Relaxed structures: MnNi4Ge

Films of MnNi4Ge with (100) faces were cut to different thicknesses. Each has the bulk's composition, and bare surfaces. Indices refer to the conventional cell of the ordered crystal (C2/m). The in-plane lattice was held at the bulk's, and all atoms relaxed.

MnNi4Ge (C2/m), spin-polarized, relaxed in PBEsol:
{"group": "C2/m", "cell": {"a": 7.851, "b": 3.487, "c": 5.064, "beta": 107.24}, "sites": [["Ge", "2c", 0, 0, 0.5], ["Mn", "2a", 0, 0, 0], ["Ni", "4i", 0.1652, 0.5, 0.3325], ["Ni", "4i", 0.1675, 0.5, 0.839]]}

The (100) surface of MnNi4Ge (C2/m), 3.7 Å film, spin-polarized, relaxed in r2SCAN:
6
Lattice="3.4724 0 0 0 5.1425 0 0 0 15.5116" pbc="T T F"
Ni 0 0.123 6.574
Ni 0 2.655 6.574
Ge 1.736 1.389 7.756
Mn 1.736 3.96 7.756
Ni 0 0.123 8.938
Ni 0 2.655 8.938

The (100) surface of MnNi4Ge (C2/m), 3.7 Å film, spin-polarized, relaxed in PBEsol:
6
Lattice="3.4865 0 0 0 5.0641 0 0 0 15.5116" pbc="T T F"
Ni 0 0.112 6.578
Ni 0 2.624 6.578
Ge 1.743 1.368 7.756
Mn 1.743 3.9 7.756
Ni 0 0.112 8.934
Ni 0 2.624 8.934

The (100) surface of MnNi4Ge (C2/m), 7.5 Å film, spin-polarized, relaxed in r2SCAN:
12
Lattice="3.4724 0 0 0 5.1425 0 0 0 19.2607" pbc="T T F"
Ni 0 0.183 6.546
Ni 0 2.703 6.526
Ge 1.736 1.441 7.669
Mn 1.736 4.006 7.668
Ni 0 0.155 9.004
Ni 0 2.716 8.989
Ni 1.736 1.441 10.256
Ni 1.736 4.023 10.271
Ge 0 0.155 11.592
Mn 0 2.732 11.592
Ni 1.736 1.414 12.715
Ni 1.736 4.036 12.735

The (100) surface of MnNi4Ge (C2/m), 7.5 Å film, spin-polarized, relaxed in PBEsol:
12
Lattice="3.4865 0 0 0 5.0641 0 0 0 19.2607" pbc="T T F"
Ni 0 0.167 6.618
Ni 0 2.695 6.584
Ge 1.743 1.435 7.724
Mn 1.743 3.96 7.746
Ni 0 0.138 9.046
Ni 0 2.704 9.019
Ni 1.743 1.434 10.215
Ni 1.743 3.932 10.242
Ge 0 0.137 11.537
Mn 0 2.676 11.515
Ni 1.743 1.405 12.643
Ni 1.743 3.941 12.677

The (100) surface of MnNi4Ge (C2/m), 11.2 Å film, spin-polarized, relaxed in r2SCAN:
18
Lattice="3.4724 0 0 0 5.1425 0 0 0 23.0098" pbc="T T F"
Ni 0 0.217 6.522
Ni 0 2.725 6.507
Ge 1.736 1.484 7.67
Mn 1.736 4.046 7.66
Ni 0 0.197 8.965
Ni 0 2.774 8.975
Ni 1.736 1.483 10.221
Ni 1.736 4.061 10.246
Ge 0 0.207 11.505
Mn 0 2.778 11.505
Ni 1.736 1.496 12.764
Ni 1.736 4.074 12.788
Ni 0 0.217 14.045
Ni 0 2.783 14.035
Ge 1.736 4.073 15.34
Mn 1.736 1.511 15.35
Ni 0 0.197 16.488
Ni 0 2.831 16.503

The (100) surface of MnNi4Ge (C2/m), 11.2 Å film, spin-polarized, relaxed in PBEsol:
18
Lattice="3.4865 0 0 0 5.0641 0 0 0 23.0098" pbc="T T F"
Ni 0 0.171 6.602
Ni 0 2.693 6.591
Ge 1.743 1.444 7.725
Mn 1.743 3.973 7.739
Ni 0 0.17 9.027
Ni 0 2.731 9.031
Ni 1.743 1.469 10.246
Ni 1.743 3.971 10.27
Ge 0 0.204 11.505
Mn 0 2.736 11.505
Ni 1.743 1.501 12.74
Ni 1.743 4.003 12.764
Ni 0 0.238 13.983
Ni 0 2.741 13.979
Mn 1.743 1.499 15.271
Ge 1.743 4.028 15.285
Ni 0 0.237 16.408
Ni 0 2.779 16.419

The (100) surface of MnNi4Ge (C2/m), 15.0 Å film, spin-polarized, relaxed in r2SCAN:
24
Lattice="3.4724 0 0 0 5.1425 0 0 0 26.7589" pbc="T T F"
Ni 0 0.238 6.472
Ni 0 2.746 6.455
Ge 1.736 1.506 7.619
Mn 1.736 4.065 7.607
Ni 0 0.219 8.915
Ni 0 2.792 8.928
Ni 1.736 1.506 10.179
Ni 1.736 4.085 10.193
Ge 0 0.242 11.475
Mn 0 2.813 11.472
Ni 1.736 1.536 12.733
Ni 1.736 4.121 12.735
Ni 0 0.253 14.024
Ni 0 2.839 14.026
Mn 1.736 1.562 15.287
Ge 1.736 4.132 15.284
Ni 0 0.29 16.566
Ni 0 2.869 16.58
Ni 1.736 1.583 17.831
Ni 1.736 4.156 17.844
Ge 0 2.869 19.14
Mn 0 0.309 19.152
Ni 1.736 1.628 20.304
Ni 1.736 4.137 20.287

The (100) surface of MnNi4Ge (C2/m), 15.0 Å film, spin-polarized, relaxed in PBEsol:
24
Lattice="3.4865 0 0 0 5.0641 0 0 0 26.7589" pbc="T T F"
Ni 0 0.17 6.6
Ni 0 2.691 6.591
Ge 1.743 1.444 7.727
Mn 1.743 3.973 7.737
Ni 0 0.173 9.026
Ni 0 2.732 9.031
Ni 1.743 1.469 10.252
Ni 1.743 3.971 10.261
Ge 0 0.218 11.506
Mn 0 2.751 11.505
Ni 1.743 4.035 12.748
Ni 1.743 1.53 12.753
Ni 0 0.274 14.01
Ni 0 2.778 14.006
Mn 1.743 1.557 15.254
Ge 1.743 4.09 15.253
Ni 0 0.337 16.498
Ni 0 2.839 16.507
Ni 1.743 1.576 17.728
Ni 1.743 4.135 17.733
Mn 0 0.335 19.022
Ge 0 2.864 19.032
Ni 1.743 1.617 20.168
Ni 1.743 4.138 20.159
